Relaxed structures: RbLiTeCl6

In RbLiTeCl6, every Cl atom was replaced by F, Br or I. Each began in the structure of RbLiTeCl6, and the atoms and the lattice relaxed within its symmetry.

RbLiTeCl6 (P312), relaxed in WC (GPAW):
{"group": "P312", "cell": {"a": 6.623, "c": 7.337}, "sites": [["Cl", "6l", 0.3702, 0.0023, 0.6989], ["Li", "1d", "1/3", "2/3", 0.5], ["Rb", "1a", 0, 0, 0], ["Te", "1f", "2/3", "1/3", 0.5]]}

RbLiTeCl6 (P312), relaxed in r2SCAN+D3(BJ) (our DFT code):
{"group": "P312", "cell": {"a": 6.598, "c": 7.224}, "sites": [["Cl", "6l", 0.3687, 0, 0.703], ["Li", "1d", "1/3", "2/3", 0.5], ["Rb", "1a", 0, 0, 0], ["Te", "1f", "2/3", "1/3", 0.5]]}

RbLiTeCl6 (P312), relaxed in HISS (our DFT code):
{"group": "P312", "cell": {"a": 6.646, "c": 7.346}, "sites": [["Cl", "6l", 0.372, 0.0055, 0.6971], ["Li", "1d", "1/3", "2/3", 0.5], ["Rb", "1a", 0, 0, 0], ["Te", "1f", "2/3", "1/3", 0.5]]}

RbLiTeCl6 (P312), relaxed in HSE06 (VASP):
{"group": "P312", "cell": {"a": 6.685, "c": 7.37}, "sites": [["Cl", "6l", 0.3737, 0.0059, 0.6975], ["Li", "1d", "1/3", "2/3", 0.5], ["Rb", "1a", 0, 0, 0], ["Te", "1f", "2/3", "1/3", 0.5]]}

RbLiTeCl6 (P312), relaxed in PBEsol+D3 (SIESTA) (doubtful: it relaxed to a cell whose proportions differ from the given one's by over 8%):
{"group": "P312", "cell": {"a": 6.663, "c": 6.657}, "sites": [["Cl", "6l", 0.0055, 0.394, 0.7284], ["Li", "1d", "1/3", "2/3", 0.5], ["Rb", "1a", 0, 0, 0], ["Te", "1f", "2/3", "1/3", 0.5]]}

RbLiTeF6 (P312), unstable to distortion according to a learned potential, relaxed in PBEsol (our DFT code):
{"group": "P312", "cell": {"a": 5.532, "c": 6.085}, "sites": [["F", "6l", 0.0014, 0.3802, 0.6894], ["Li", "1d", "1/3", "2/3", 0.5], ["Rb", "1a", 0, 0, 0], ["Te", "1f", "2/3", "1/3", 0.5]]}

RbLiTeF6 (P312), unstable to distortion according to a learned potential, relaxed in WC (GPAW):
{"group": "P312", "cell": {"a": 5.531, "c": 6.027}, "sites": [["F", "6l", 0.3805, 0.0012, 0.6911], ["Li", "1d", "1/3", "2/3", 0.5], ["Rb", "1a", 0, 0, 0], ["Te", "1f", "2/3", "1/3", 0.5]]}

RbLiTeF6 (P312), unstable to distortion according to a learned potential, relaxed in HISS (our DFT code):
{"group": "P312", "cell": {"a": 5.537, "c": 6.124}, "sites": [["F", "6l", 0.3805, 0.0014, 0.6857], ["Li", "1d", "1/3", "2/3", 0.5], ["Rb", "1a", 0, 0, 0], ["Te", "1f", "2/3", "1/3", 0.5]]}

RbLiTeF6 (P312), unstable to distortion according to a learned potential, relaxed in HSE06 (VASP):
{"group": "P312", "cell": {"a": 5.544, "c": 6.136}, "sites": [["F", "6l", 0.381, 0.0012, 0.6862], ["Li", "1d", "1/3", "2/3", 0.5], ["Rb", "1a", 0, 0, 0], ["Te", "1f", "2/3", "1/3", 0.5]]}

RbLiTeF6 (P312), unstable to distortion according to a learned potential, relaxed in PBEsol+D3 (SIESTA):
{"group": "P312", "cell": {"a": 5.501, "c": 6.005}, "sites": [["F", "6l", 0.0089, 0.3837, 0.6948], ["Li", "1d", "1/3", "2/3", 0.5], ["Rb", "1a", 0, 0, 0], ["Te", "1f", "2/3", "1/3", 0.5]]}

RbLiTeBr6 (P312), relaxed in PBEsol (our DFT code):
{"group": "P312", "cell": {"a": 6.957, "c": 7.664}, "sites": [["Br", "6l", 0.0019, 0.3681, 0.7034], ["Li", "1d", "1/3", "2/3", 0.5], ["Rb", "1a", 0, 0, 0], ["Te", "1f", "2/3", "1/3", 0.5]]}

RbLiTeBr6 (P312), relaxed in WC (GPAW):
{"group": "P312", "cell": {"a": 6.978, "c": 7.748}, "sites": [["Br", "6l", 0.0005, 0.3669, 0.7012], ["Li", "1d", "1/3", "2/3", 0.5], ["Rb", "1a", 0, 0, 0], ["Te", "1f", "2/3", "1/3", 0.5]]}

RbLiTeBr6 (P312), relaxed in HISS (our DFT code):
{"group": "P312", "cell": {"a": 7.029, "c": 7.729}, "sites": [["Br", "6l", 0.3697, 0.0046, 0.7002], ["Li", "1d", "1/3", "2/3", 0.5], ["Rb", "1a", 0, 0, 0], ["Te", "1f", "2/3", "1/3", 0.5]]}

RbLiTeBr6 (P312), relaxed in HSE06 (VASP):
{"group": "P312", "cell": {"a": 7.078, "c": 7.771}, "sites": [["Br", "6l", 0.3714, 0.005, 0.7002], ["Li", "1d", "1/3", "2/3", 0.5], ["Rb", "1a", 0, 0, 0], ["Te", "1f", "2/3", "1/3", 0.5]]}

RbLiTeBr6 (P312), relaxed in PBEsol+D3 (SIESTA) (doubtful: it relaxed to a cell whose proportions differ from the given one's by over 8%):
{"group": "P312", "cell": {"a": 7.048, "c": 6.876}, "sites": [["Br", "6l", 0.0062, 0.3956, 0.7366], ["Li", "1d", "1/3", "2/3", 0.5], ["Rb", "1a", 0, 0, 0], ["Te", "1f", "2/3", "1/3", 0.5]]}

RbLiTeI6 (P312), relaxed in PBEsol (our DFT code):
{"group": "P312", "cell": {"a": 7.488, "c": 8.168}, "sites": [["I", "6l", 0.0042, 0.3679, 0.7073], ["Li", "1d", "1/3", "2/3", 0.5], ["Rb", "1a", 0, 0, 0], ["Te", "1f", "2/3", "1/3", 0.5]]}

RbLiTeI6 (P312), relaxed in WC (GPAW):
{"group": "P312", "cell": {"a": 7.474, "c": 8.365}, "sites": [["I", "6l", 0.0036, 0.3636, 0.7021], ["Li", "1d", "1/3", "2/3", 0.5], ["Rb", "1a", 0, 0, 0], ["Te", "1f", "2/3", "1/3", 0.5]]}

RbLiTeI6 (P312), relaxed in r2SCAN+D3(BJ) (our DFT code):
{"group": "P312", "cell": {"a": 7.623, "c": 7.844}, "sites": [["I", "6l", 0.0009, 0.3714, 0.7185], ["Li", "1d", "1/3", "2/3", 0.5], ["Rb", "1a", 0, 0, 0], ["Te", "1f", "2/3", "1/3", 0.5]]}

RbLiTeI6 (P312), relaxed in HISS (our DFT code):
{"group": "P312", "cell": {"a": 7.604, "c": 8.264}, "sites": [["I", "6l", 0.3676, 0.0041, 0.7038], ["Li", "1d", "1/3", "2/3", 0.5], ["Rb", "1a", 0, 0, 0], ["Te", "1f", "2/3", "1/3", 0.5]]}

RbLiTeI6 (P312), relaxed in HSE06 (VASP):
{"group": "P312", "cell": {"a": 7.654, "c": 8.281}, "sites": [["I", "6l", 0.3698, 0.0041, 0.7043], ["Li", "1d", "1/3", "2/3", 0.5], ["Rb", "1a", 0, 0, 0], ["Te", "1f", "2/3", "1/3", 0.5]]}

RbLiTeI6 (P312), relaxed in PBEsol+D3 (SIESTA) (doubtful: it relaxed to a cell whose proportions differ from the given one's by over 8%):
{"group": "P312", "cell": {"a": 7.586, "c": 7.354}, "sites": [["I", "6l", 0.0075, 0.3886, 0.7378], ["Li", "1d", "1/3", "2/3", 0.5], ["Rb", "1a", 0, 0, 0], ["Te", "1f", "2/3", "1/3", 0.5]]}

RbLiTeBr6 (P312), held on the lattice of RbLiTeCl6, relaxed in r2SCAN (our DFT code):
{"group": "P312", "cell": {"a": 6.645, "c": 7.358}, "sites": [["Br", "6l", 0.0096, 0.3687, 0.7155], ["Li", "1d", "1/3", "2/3", 0.5], ["Rb", "1a", 0, 0, 0], ["Te", "1f", "2/3", "1/3", 0.5]]}

RbLiTeBr6 (P312), held on the lattice of RbLiTeCl6, relaxed in PBEsol (our DFT code):
{"group": "P312", "cell": {"a": 6.597, "c": 7.293}, "sites": [["Br", "6l", 0.0121, 0.3713, 0.7163], ["Li", "1d", "1/3", "2/3", 0.5], ["Rb", "1a", 0, 0, 0], ["Te", "1f", "2/3", "1/3", 0.5]]}

RbLiTeBr6 (P312), held on the lattice of RbLiTeCl6, relaxed in WC (GPAW):
{"group": "P312", "cell": {"a": 6.623, "c": 7.337}, "sites": [["Br", "6l", 0.0107, 0.3697, 0.7149], ["Li", "1d", "1/3", "2/3", 0.5], ["Rb", "1a", 0, 0, 0], ["Te", "1f", "2/3", "1/3", 0.5]]}

RbLiTeBr6 (P312), held on the lattice of RbLiTeCl6, relaxed in HISS (our DFT code):
{"group": "P312", "cell": {"a": 6.646, "c": 7.347}, "sites": [["Br", "6l", 0.0067, 0.3679, 0.7128], ["Li", "1d", "1/3", "2/3", 0.5], ["Rb", "1a", 0, 0, 0], ["Te", "1f", "2/3", "1/3", 0.5]]}

RbLiTeBr6 (P312), held on the lattice of RbLiTeCl6, relaxed in HSE06 (VASP):
{"group": "P312", "cell": {"a": 6.686, "c": 7.372}, "sites": [["Br", "6l", 0.0068, 0.3701, 0.7135], ["Li", "1d", "1/3", "2/3", 0.5], ["Rb", "1a", 0, 0, 0], ["Te", "1f", "2/3", "1/3", 0.5]]}

RbLiTeBr6 (P312), held on the lattice of RbLiTeCl6, relaxed in PBEsol+D3 (SIESTA) (doubtful: it relaxed to a cell whose proportions differ from the given one's by over 8%):
{"group": "P312", "cell": {"a": 6.664, "c": 6.648}, "sites": [["Br", "6l", 0.0154, 0.3962, 0.7452], ["Li", "1d", "1/3", "2/3", 0.5], ["Rb", "1a", 0, 0, 0], ["Te", "1f", "2/3", "1/3", 0.5]]}
